Relaxed structures: Rh5InAl4

In Rh5InAl4, every In atom was replaced by Mg or Tl. Each began in the structure of Rh5InAl4, and the atoms and the lattice relaxed within its symmetry.

Rh5InAl4 (P4/mmm), relaxed in r2SCAN+SOC:
{"group": "P4/mmm", "cell": {"a": 2.972, "c": 15.709}, "sites": [["Al", "2h", 0.5, 0.5, 0.0959], ["Al", "2h", 0.5, 0.5, 0.2883], ["In", "1d", 0.5, 0.5, 0.5], ["Rh", "1a", 0, 0, 0], ["Rh", "2g", 0, 0, 0.1893], ["Rh", "2g", 0, 0, 0.3792]]}

Rh5MgAl4 (P4/mmm), relaxed in PBEsol:
{"group": "P4/mmm", "cell": {"a": 2.984, "c": 15.05}, "sites": [["Al", "2h", 0.5, 0.5, 0.0994], ["Al", "2h", 0.5, 0.5, 0.2989], ["Mg", "1d", 0.5, 0.5, 0.5], ["Rh", "1a", 0, 0, 0], ["Rh", "2g", 0, 0, 0.1958], ["Rh", "2g", 0, 0, 0.3899]]}

Rh5MgAl4 (P4/mmm), relaxed in r2SCAN+SOC:
{"group": "P4/mmm", "cell": {"a": 2.99, "c": 15.075}, "sites": [["Al", "2h", 0.5, 0.5, 0.0994], ["Al", "2h", 0.5, 0.5, 0.299], ["Mg", "1d", 0.5, 0.5, 0.5], ["Rh", "1a", 0, 0, 0], ["Rh", "2g", 0, 0, 0.1959], ["Rh", "2g", 0, 0, 0.3901]]}

Rh5TlAl4 (P4/mmm), relaxed in PBEsol:
{"group": "P4/mmm", "cell": {"a": 2.969, "c": 15.886}, "sites": [["Al", "2h", 0.5, 0.5, 0.0947], ["Al", "2h", 0.5, 0.5, 0.2839], ["Rh", "1a", 0, 0, 0], ["Rh", "2g", 0, 0, 0.1864], ["Rh", "2g", 0, 0, 0.3726], ["Tl", "1d", 0.5, 0.5, 0.5]]}

Rh5TlAl4 (P4/mmm), relaxed in r2SCAN+SOC:
{"group": "P4/mmm", "cell": {"a": 2.975, "c": 15.955}, "sites": [["Al", "2h", 0.5, 0.5, 0.0944], ["Al", "2h", 0.5, 0.5, 0.2832], ["Rh", "1a", 0, 0, 0], ["Rh", "2g", 0, 0, 0.1859], ["Rh", "2g", 0, 0, 0.3718], ["Tl", "1d", 0.5, 0.5, 0.5]]}
